Relaxed structures: BeCd3S4

In BeCd3S4, every Be atom was replaced by Mg or Zn. Each began in the structure of BeCd3S4, and the atoms and the lattice relaxed within its symmetry.

BeCd3S4 (I-42m), relaxed in r2SCAN-L (VASP):
{"group": "I-42m", "cell": {"a": 5.644, "c": 11.136}, "sites": [["Be", "2b", 0, 0, 0.5], ["Cd", "2a", 0, 0, 0], ["Cd", "4d", 0, 0.5, 0.25], ["S", "8i", 0.2173, 0.2173, 0.6107]]}

MgCd3S4 (I-42m), relaxed in HSE06 (VASP):
{"group": "I-42m", "cell": {"a": 5.831, "c": 11.658}, "sites": [["Cd", "2a", 0, 0, 0], ["Cd", "4d", 0, 0.5, 0.25], ["Mg", "2b", 0, 0, 0.5], ["S", "8i", 0.2425, 0.2425, 0.6216]]}

MgCd3S4 (I-42m), relaxed in PBEsol (GPAW):
{"group": "I-42m", "cell": {"a": 5.774, "c": 11.544}, "sites": [["Cd", "2a", 0, 0, 0], ["Cd", "4d", 0, 0.5, 0.25], ["Mg", "2b", 0, 0, 0.5], ["S", "8i", 0.2445, 0.2445, 0.6225]]}

MgCd3S4 (I-42m), relaxed in r2SCAN-L (VASP):
{"group": "I-42m", "cell": {"a": 5.827, "c": 11.642}, "sites": [["Cd", "2a", 0, 0, 0], ["Cd", "4d", 0, 0.5, 0.25], ["Mg", "2b", 0, 0, 0.5], ["S", "8i", 0.241, 0.241, 0.6209]]}

ZnCd3S4 (I-42m), relaxed in HSE06 (VASP):
{"group": "I-42m", "cell": {"a": 5.775, "c": 11.521}, "sites": [["Cd", "2a", 0, 0, 0], ["Cd", "4d", 0, 0.5, 0.25], ["S", "8i", 0.2358, 0.2358, 0.6188], ["Zn", "2b", 0, 0, 0.5]]}

ZnCd3S4 (I-42m), relaxed in PBEsol (GPAW):
{"group": "I-42m", "cell": {"a": 5.703, "c": 11.377}, "sites": [["Cd", "2a", 0, 0, 0], ["Cd", "4d", 0, 0.5, 0.25], ["S", "8i", 0.2356, 0.2356, 0.6186], ["Zn", "2b", 0, 0, 0.5]]}

ZnCd3S4 (I-42m), relaxed in r2SCAN-L (VASP):
{"group": "I-42m", "cell": {"a": 5.774, "c": 11.503}, "sites": [["Cd", "2a", 0, 0, 0], ["Cd", "4d", 0, 0.5, 0.25], ["S", "8i", 0.2343, 0.2343, 0.6181], ["Zn", "2b", 0, 0, 0.5]]}
